Relaxed structures: NbTi2SiC4

Films of NbTi2SiC4 with (11-20) faces were cut to different thicknesses. Each has the bulk's composition, and bare surfaces. Indices refer to the conventional cell of the ordered crystal (P3m1). The in-plane lattice was held at the bulk's, and all atoms relaxed.

The (11-20) surface of NbTi2SiC4 (P3m1), 4.9 Å film, relaxed in r2SCAN:
24
Lattice="10.9051 0 0 0 5.669 0 0 0 16.2527" pbc="T T F"
C 8.052 0.932 6.512
C 5.299 2.753 6.452
C 10.888 2.996 6.49
Ti 0.771 4.774 6.502
Nb 6.098 0.902 6.555
Ti 8.959 2.73 6.574
C 2.717 4.638 6.666
Si 3.538 3.039 6.849
Ti 8.906 0.023 8.126
C 0.067 0.09 8.126
C 2.818 1.845 8.126
Ti 0.675 2.043 8.126
Nb 6.173 3.589 8.126
C 8.209 3.752 8.126
C 5.27 5.496 8.126
Si 3.309 5.659 8.126
Si 3.538 3.039 9.404
C 2.717 4.638 9.587
Nb 6.098 0.902 9.697
C 8.052 0.932 9.741
Ti 8.959 2.73 9.679
C 5.299 2.753 9.801
C 10.888 2.996 9.762
Ti 0.771 4.774 9.751

The (11-20) surface of NbTi2SiC4 (P3m1), 4.9 Å film, relaxed in PBEsol:
24
Lattice="10.8547 0 0 0 5.6336 0 0 0 16.2527" pbc="T T F"
C 5.29 2.719 6.449
C 8.027 0.907 6.522
C 10.828 2.995 6.498
Ti 0.754 4.77 6.506
Nb 6.075 0.872 6.572
Ti 8.907 2.707 6.575
C 2.696 4.623 6.654
Si 3.528 3.029 6.851
Si 3.272 0.002 8.126
Ti 8.879 0.011 8.126
C 0.079 0.107 8.126
C 2.797 1.848 8.126
Ti 0.668 2.059 8.126
Nb 6.154 3.547 8.126
C 8.182 3.713 8.126
C 5.237 5.437 8.126
Si 3.528 3.029 9.401
C 2.696 4.623 9.599
Nb 6.075 0.872 9.681
C 8.027 0.907 9.731
Ti 8.907 2.707 9.678
Ti 0.754 4.77 9.747
C 5.29 2.719 9.804
C 10.828 2.995 9.755

The (11-20) surface of NbTi2SiC4 (P3m1), 6.5 Å film, relaxed in r2SCAN:
32
Lattice="10.9051 0 0 0 5.669 0 0 0 17.8791" pbc="T T F"
C 8.044 0.935 6.499
Nb 6.094 0.951 6.479
C 5.306 2.821 6.48
C 10.879 2.96 6.474
Ti 0.752 4.734 6.488
Ti 8.939 2.739 6.554
C 2.684 4.573 6.793
Si 3.544 3.007 6.902
Ti 8.924 0.019 8.083
C 0.067 0.078 8.062
C 2.839 1.836 8.127
Ti 0.686 2 8.078
Nb 6.172 3.683 8.135
C 8.189 3.765 8.089
C 5.292 5.596 8.059
Si 3.336 5.655 8.136
Nb 6.172 0.849 9.744
Si 3.336 2.821 9.743
C 8.189 0.931 9.79
C 5.292 2.761 9.82
C 0.067 2.912 9.817
Ti 8.924 2.853 9.796
C 2.839 4.671 9.752
Ti 0.686 4.835 9.801
Si 3.544 0.172 10.977
C 2.684 1.739 11.086
Ti 8.939 5.573 11.325
C 10.879 0.125 11.405
Ti 0.752 1.899 11.391
Nb 6.094 3.785 11.4
C 8.044 3.769 11.38
C 5.306 5.655 11.399

The (11-20) surface of NbTi2SiC4 (P3m1), 6.5 Å film, relaxed in PBEsol:
32
Lattice="10.8547 0 0 0 5.6336 0 0 0 17.8791" pbc="T T F"
Nb 6.07 0.925 6.5
C 8.017 0.911 6.509
C 5.312 2.797 6.488
C 10.818 2.951 6.476
Ti 0.729 4.723 6.492
Ti 8.886 2.717 6.565
C 2.659 4.552 6.78
Si 3.546 2.999 6.918
Ti 8.894 0.008 8.089
C 0.074 0.09 8.072
C 2.814 1.832 8.131
Ti 0.679 2.01 8.08
C 8.164 3.732 8.102
C 5.254 5.544 8.063
Si 3.298 5.626 8.14
Nb 6.153 3.652 8.155
Nb 6.153 0.835 9.724
Si 3.298 2.809 9.739
C 2.814 4.649 9.748
C 8.164 0.915 9.777
C 5.254 2.727 9.816
Ti 8.894 2.825 9.79
C 0.074 2.907 9.807
Ti 0.679 4.826 9.799
Si 3.546 0.182 10.961
C 2.659 1.735 11.1
Ti 8.886 5.534 11.314
C 10.818 0.134 11.404
Ti 0.729 1.906 11.387
Nb 6.07 3.741 11.379
C 8.017 3.728 11.37
C 5.312 5.614 11.391

The (11-20) surface of NbTi2SiC4 (P3m1), 8.1 Å film, relaxed in r2SCAN:
40
Lattice="10.9051 0 0 0 5.669 0 0 0 19.5054" pbc="T T F"
Nb 6.042 0.93 6.433
C 7.967 0.96 6.45
C 0.028 2.936 6.414
C 5.263 2.81 6.462
Ti 0.771 4.723 6.475
Ti 8.993 2.705 6.586
C 2.699 4.598 6.811
Si 3.515 3.016 6.95
C 0.036 0.041 8.05
Ti 8.878 0.051 8.036
Ti 0.662 1.976 8.042
Nb 6.186 3.702 8.06
C 8.204 3.775 8.08
C 5.321 5.613 8.077
C 2.829 1.834 8.191
Si 3.35 5.659 8.179
Nb 6.159 0.914 9.753
C 8.143 0.908 9.753
Si 3.344 2.841 9.753
C 5.315 2.834 9.753
Ti 8.972 2.789 9.753
C 0.088 2.906 9.753
C 2.868 4.73 9.753
Ti 0.72 4.8 9.753
C 2.829 1.834 11.315
Si 3.35 5.659 11.326
Nb 6.186 3.702 11.445
C 8.204 3.775 11.425
C 5.321 5.613 11.428
C 0.036 0.041 11.456
Ti 8.878 0.051 11.47
Ti 0.662 1.976 11.463
Si 3.515 3.016 12.556
C 2.699 4.598 12.695
Ti 8.993 2.705 12.919
C 5.263 2.81 13.044
Ti 0.771 4.723 13.03
Nb 6.042 0.93 13.072
C 7.967 0.96 13.055
C 0.028 2.936 13.091

The (11-20) surface of NbTi2SiC4 (P3m1), 8.1 Å film, relaxed in PBEsol:
40
Lattice="10.8547 0 0 0 5.6336 0 0 0 19.5054" pbc="T T F"
C 0.004 2.933 6.432
Nb 6.034 0.917 6.486
C 7.97 0.936 6.479
C 5.266 2.789 6.475
Ti 0.747 4.717 6.485
Ti 8.926 2.702 6.572
C 2.67 4.578 6.803
Si 3.516 3.007 6.963
Ti 0.661 1.983 8.048
Ti 8.849 0.028 8.058
C 0.041 0.058 8.064
Nb 6.164 3.663 8.09
C 8.185 3.729 8.095
C 5.288 5.556 8.094
C 2.801 1.828 8.191
Si 3.316 5.628 8.183
Nb 6.133 0.898 9.753
C 8.123 0.905 9.753
Si 3.304 2.826 9.753
C 5.265 2.793 9.753
Ti 8.938 2.77 9.753
C 0.092 2.893 9.753
C 2.837 4.701 9.753
Ti 0.714 4.783 9.753
C 2.801 1.828 11.315
Si 3.316 5.628 11.323
Ti 8.849 0.028 11.447
C 0.041 0.058 11.442
Nb 6.164 3.663 11.415
C 8.185 3.729 11.41
C 5.288 5.556 11.411
Ti 0.661 1.983 11.458
Si 3.516 3.007 12.543
C 2.67 4.578 12.702
Ti 8.926 2.702 12.934
Nb 6.034 0.917 13.019
C 7.97 0.936 13.027
C 5.266 2.789 13.031
Ti 0.747 4.717 13.02
C 0.004 2.933 13.073
